Relaxed structures: TiRuSi

Shear strain was applied to TiRuSi between [001] and [010]. The strain is the decrease of the right angle between them, in hundredths of a radian. Indices refer to the conventional cell of the ordered crystal (Pnma). Only the atoms relaxed in the strained cells.

TiRuSi (Pnma), relaxed in TPSS (VASP):
{"group": "Pnma", "cell": {"a": 6.044, "b": 3.943, "c": 7.213}, "sites": [["Ru", "4c", 0.1638, 0.25, 0.5556], ["Si", "4c", 0.2268, 0.75, 0.3767], ["Ti", "4c", 0.0178, 0.25, 0.1889]]}

TiRuSi (Pnma), +1.5% shear strain between [001] and [010], relaxed in PBE (VASP):
{"group": "P2_1/c", "cell": {"a": 3.958, "b": 6.101, "c": 8.201, "beta": 117.99}, "sites": [["Ru", "4e", 0.1982, 0.6646, 0.945], ["Si", "4e", 0.1245, 0.2234, 0.3753], ["Ti", "4e", 0.4379, 0.0171, 0.1861]]}

TiRuSi (Pnma), +3% shear strain between [001] and [010], relaxed in PBE (VASP):
{"group": "P2_1/c", "cell": {"a": 3.958, "b": 6.101, "c": 8.149, "beta": 117.33}, "sites": [["Ru", "4e", 0.2012, 0.6645, 0.9448], ["Si", "4e", 0.1239, 0.2236, 0.3755], ["Ti", "4e", 0.44, 0.0174, 0.1863]]}

TiRuSi (Pnma), +4.5% shear strain between [001] and [010], relaxed in PBE (VASP):
{"group": "P2_1/c", "cell": {"a": 3.959, "b": 6.101, "c": 8.097, "beta": 116.66}, "sites": [["Ru", "4e", 0.2042, 0.6643, 0.9445], ["Si", "4e", 0.1234, 0.224, 0.3757], ["Ti", "4e", 0.4424, 0.0179, 0.1867]]}

TiRuSi (Pnma), +4.5% shear strain between [001] and [010], relaxed in TPSS (VASP):
{"group": "P2_1/c", "cell": {"a": 3.944, "b": 6.044, "c": 8.066, "beta": 116.66}, "sites": [["Ru", "4e", 0.2032, 0.6636, 0.944], ["Si", "4e", 0.125, 0.2274, 0.3771], ["Ti", "4e", 0.4447, 0.0185, 0.1895]]}
